Relaxed structures from a DFT study of InAs (F-43m) with Bi on 6.25% of the As sites (1.1×10²¹ cm⁻³); periodic array of neutral dopants, at the undoped r2SCAN+rVV10 lattice

They can include metastable forms, forms that only their symmetry keeps from distorting, and reference structures, such as a clean host or a free molecule. Many lattices were held, and may come from another functional.

A doped cell (BiIn16As15), relaxed in r2SCAN on the undoped crystal's lattice:
{"group": "I-43m", "cell": {"a": 12.165}, "sites": [["As", "6b", 0, 0, 0.5], ["As", "24g", 0.0003, 0.2527, 0.2527], ["Bi", "2a", 0, 0, 0], ["In", "8c", 0.1337, 0.1337, 0.8663], ["In", "24g", 0.1236, 0.1236, 0.3749]]}
